Relaxed structures: Ru9Pt

Biaxial strain was applied to Ru9Pt in the (10-10) plane. Positive strain is tensile. The atoms and the rest of the lattice relaxed, so that the only stress is the imposed one.

Ru9Pt (P-6m2), -0.5% biaxial strain in the (10-10) plane, relaxed in r2SCAN:
{"group": "Amm2", "cell": {"a": 21.386, "b": 2.698, "c": 4.713}, "sites": [["Pt", "2a", 0, 0, 0.0002], ["Ru", "2b", 0.5, 0, 0.3333], ["Ru", "4c", 0.1064, 0, 0.3327], ["Ru", "4c", 0.2026, 0, 0.0002], ["Ru", "4c", 0.3018, 0, 0.333], ["Ru", "4c", 0.4013, 0, 0.0006]]}

Ru9Pt (P-6m2), -0.5% biaxial strain in the (10-10) plane, relaxed in PBEsol:
{"group": "Amm2", "cell": {"a": 21.298, "b": 2.685, "c": 4.691}, "sites": [["Pt", "2a", 0, 0, 0.0003], ["Ru", "2b", 0.5, 0, 0.3333], ["Ru", "4c", 0.106, 0, 0.3328], ["Ru", "4c", 0.2025, 0, 0.0002], ["Ru", "4c", 0.3017, 0, 0.333], ["Ru", "4c", 0.4012, 0, 0.0006]]}

Ru9Pt (P-6m2), -1% biaxial strain in the (10-10) plane, relaxed in r2SCAN:
{"group": "Amm2", "cell": {"a": 21.278, "b": 2.684, "c": 4.73}, "sites": [["Pt", "2a", 0, 0, 0.0005], ["Ru", "2b", 0.5, 0, 0.3331], ["Ru", "4c", 0.1062, 0, 0.3321], ["Ru", "4c", 0.2025, 0, 0.0004], ["Ru", "4c", 0.3017, 0, 0.3327], ["Ru", "4c", 0.4012, 0, 0.0013]]}

Ru9Pt (P-6m2), -1% biaxial strain in the (10-10) plane, relaxed in PBEsol:
{"group": "Amm2", "cell": {"a": 21.191, "b": 2.672, "c": 4.707}, "sites": [["Pt", "2a", 0, 0, 0.0007], ["Ru", "2b", 0.5, 0, 0.3331], ["Ru", "4c", 0.1058, 0, 0.3322], ["Ru", "4c", 0.2024, 0, 0.0004], ["Ru", "4c", 0.3016, 0, 0.3326], ["Ru", "4c", 0.4012, 0, 0.0012]]}

Ru9Pt (P-6m2), -1.5% biaxial strain in the (10-10) plane, relaxed in r2SCAN:
{"group": "Amm2", "cell": {"a": 21.171, "b": 2.671, "c": 4.747}, "sites": [["Pt", "2a", 0, 0, 0.001], ["Ru", "2b", 0.5, 0, 0.3329], ["Ru", "4c", 0.1059, 0, 0.3316], ["Ru", "4c", 0.2024, 0, 0.0007], ["Ru", "4c", 0.3016, 0, 0.3323], ["Ru", "4c", 0.4012, 0, 0.0018]]}

Ru9Pt (P-6m2), -1.5% biaxial strain in the (10-10) plane, relaxed in PBEsol:
{"group": "Amm2", "cell": {"a": 21.083, "b": 2.658, "c": 4.725}, "sites": [["Pt", "2a", 0, 0, 0.0012], ["Ru", "2b", 0.5, 0, 0.3328], ["Ru", "4c", 0.1056, 0, 0.3317], ["Ru", "4c", 0.2023, 0, 0.0007], ["Ru", "4c", 0.3015, 0, 0.3322], ["Ru", "4c", 0.4011, 0, 0.0017]]}

Ru9Pt (P-6m2), -1.5% biaxial strain in the (10-10) plane, other dimensions held, relaxed in r2SCAN:
{"group": "Amm2", "cell": {"a": 21.171, "b": 2.671, "c": 4.696}, "sites": [["Pt", "2a", 0, 0, 0.0006], ["Ru", "2b", 0.5, 0, 0.3331], ["Ru", "4c", 0.1059, 0, 0.3322], ["Ru", "4c", 0.2025, 0, 0.0004], ["Ru", "4c", 0.3016, 0, 0.3327], ["Ru", "4c", 0.4012, 0, 0.0011]]}

Ru9Pt (P-6m2), -1.5% biaxial strain in the (10-10) plane, other dimensions held, relaxed in PBEsol:
{"group": "Amm2", "cell": {"a": 21.083, "b": 2.658, "c": 4.675}, "sites": [["Pt", "2a", 0, 0, 0.0007], ["Ru", "2b", 0.5, 0, 0.3331], ["Ru", "4c", 0.1056, 0, 0.3323], ["Ru", "4c", 0.2024, 0, 0.0004], ["Ru", "4c", 0.3016, 0, 0.3327], ["Ru", "4c", 0.4011, 0, 0.0011]]}
